Relaxed structures: MoSSe

One point defect at a time was put into MoSSe: S vacancy; Se-on-S antisite; Mo vacancy. The perfect cell has 24 atoms. Its lattice was held, and the atoms relaxed.

A neutral S vacancy in MoSSe (Pnma), 24-atom cell, relaxed in r2SCAN+D3(BJ):
23
Lattice="0 3.2334 5.5912 0 -3.2334 5.5912 12.8208 0 0" pbc="T T T"
Se 7.918 -0.808 2.242
S 11.129 -0.809 2.248
Mo 3.208 -0.785 2.431
Mo 9.616 0.808 3.177
Se 4.887 0.808 3.349
S 8.113 -2.425 5.044
Se 11.326 -2.425 5.038
S 8.112 0.808 5.043
Se 11.327 0.808 5.033
Mo 3.198 -2.425 5.216
Mo 3.197 0.808 5.179
Mo 9.627 -0.808 5.972
Mo 9.627 2.424 5.972
Se 1.502 -0.818 6.141
Se 1.502 2.434 6.141
S 4.701 -0.775 6.156
S 4.701 2.392 6.156
Se 7.918 -0.808 7.833
S 11.129 -0.808 7.839
Mo 3.208 -0.832 8.022
Mo 9.617 0.808 8.769
S 1.704 0.808 8.947
Se 4.896 0.808 8.909

A neutral S vacancy in MoSSe (Pnma), 24-atom cell, relaxed in rVV10:
23
Lattice="0 3.284 5.6767 0 -3.284 5.6767 12.9239 0 0" pbc="T T T"
Se 7.962 -0.821 2.266
S 11.227 -0.821 2.273
Mo 3.233 -0.796 2.479
Mo 9.694 0.821 3.216
Se 4.946 0.821 3.411
S 8.172 -2.463 5.112
Se 11.438 -2.463 5.105
S 8.171 0.821 5.111
Se 11.44 0.821 5.1
Mo 3.222 -2.463 5.306
Mo 3.221 0.821 5.267
Mo 9.705 -0.82 6.054
Mo 9.705 2.462 6.054
Se 1.492 -0.829 6.247
Se 1.492 2.471 6.247
S 4.745 -0.789 6.259
S 4.745 2.431 6.259
Se 7.962 -0.821 7.943
S 11.227 -0.821 7.949
Mo 3.233 -0.846 8.156
Mo 9.695 0.821 8.893
S 1.708 0.821 9.093
Se 4.954 0.821 9.058

A neutral Se-on-S antisite in MoSSe (Pnma), 24-atom cell, relaxed in r2SCAN+D3(BJ):
24
Lattice="0 3.2334 5.5912 0 -3.2334 5.5912 12.8208 0 0" pbc="T T T"
Se 7.909 -0.807 2.283
S 11.12 -0.809 2.287
Mo 3.229 -0.823 2.366
Mo 9.608 0.808 3.218
Se 1.554 0.808 3.3
Se 4.9 0.808 3.309
S 8.1 -2.425 5.082
Se 11.313 -2.425 5.077
S 8.1 0.808 5.083
Se 11.309 0.808 5.084
Mo 3.221 -2.425 5.17
Mo 3.22 0.808 5.185
Mo 9.613 -0.81 6.013
Mo 9.613 2.426 6.013
Se 1.523 -0.809 6.104
S 4.739 -0.809 6.098
Se 1.523 2.425 6.104
S 4.739 2.426 6.098
Se 7.909 -0.81 7.874
S 11.12 -0.808 7.878
Mo 3.229 -0.794 7.957
Mo 9.607 0.808 8.808
S 1.717 0.808 8.896
Se 4.931 0.808 8.904

A neutral Se-on-S antisite in MoSSe (Pnma), 24-atom cell, relaxed in rVV10:
24
Lattice="0 3.284 5.6767 0 -3.284 5.6767 12.9239 0 0" pbc="T T T"
Se 7.952 -0.82 2.308
S 11.217 -0.822 2.313
Mo 3.256 -0.837 2.41
Mo 9.686 0.821 3.258
Se 1.549 0.821 3.358
Se 4.959 0.821 3.369
Se 11.425 -2.463 5.146
S 8.157 -2.463 5.151
S 8.158 0.821 5.152
Se 11.42 0.821 5.153
Mo 3.248 -2.463 5.258
Mo 3.247 0.821 5.274
Mo 9.69 -0.823 6.096
Mo 9.69 2.464 6.096
Se 1.516 -0.821 6.206
S 4.786 -0.822 6.2
Se 1.516 2.463 6.206
S 4.786 2.464 6.2
Se 7.952 -0.822 7.985
S 11.217 -0.82 7.989
Mo 3.256 -0.805 8.087
Mo 9.684 0.821 8.934
S 1.724 0.821 9.041
Se 4.992 0.821 9.05

A neutral Mo vacancy in MoSSe (Pnma), 24-atom cell, relaxed in r2SCAN+D3(BJ):
23
Lattice="0 3.2334 5.5912 0 -3.2334 5.5912 12.8208 0 0" pbc="T T T"
Se 7.938 -0.808 2.168
S 11.144 -0.808 2.187
Mo 3.111 -0.808 2.455
Mo 9.626 0.81 3.114
S 1.852 0.884 3.287
Se 5.024 -2.048 3.579
Se 5.024 0.431 3.579
S 8.13 -2.426 4.985
Se 11.337 -2.426 4.97
S 8.13 0.81 4.985
Se 11.337 0.81 4.97
Mo 3.17 -2.327 5.307
Mo 3.17 0.71 5.307
Se 1.303 -0.808 5.946
Mo 9.639 -0.808 5.912
Mo 9.643 2.425 5.908
Se 1.479 2.425 6.108
S 4.635 2.425 6.142
S 4.409 -0.808 6.556
Se 7.92 -0.808 7.773
S 11.139 -0.808 7.779
Mo 9.626 0.807 8.705
S 1.852 0.732 8.878

A neutral Mo vacancy in MoSSe (Pnma), 24-atom cell, relaxed in rVV10:
23
Lattice="0 3.284 5.6767 0 -3.284 5.6767 12.9239 0 0" pbc="T T T"
Se 7.977 -0.821 2.174
S 11.235 -0.821 2.194
Mo 3.139 -0.821 2.526
Mo 9.698 0.822 3.135
S 1.864 0.899 3.371
Se 5.081 -2.11 3.653
Se 5.081 0.468 3.653
S 8.184 -2.466 5.035
Se 11.444 -2.464 5.018
S 8.184 0.824 5.035
Se 11.444 0.822 5.018
Mo 3.209 -2.365 5.417
Mo 3.209 0.723 5.417
Mo 9.711 -0.821 5.976
Mo 9.716 2.463 5.973
Se 1.299 -0.821 6.067
Se 1.48 2.463 6.232
S 4.687 2.463 6.275
S 4.464 -0.821 6.68
Se 7.956 -0.821 7.865
S 11.229 -0.821 7.872
Mo 9.698 0.819 8.812
S 1.864 0.743 9.048
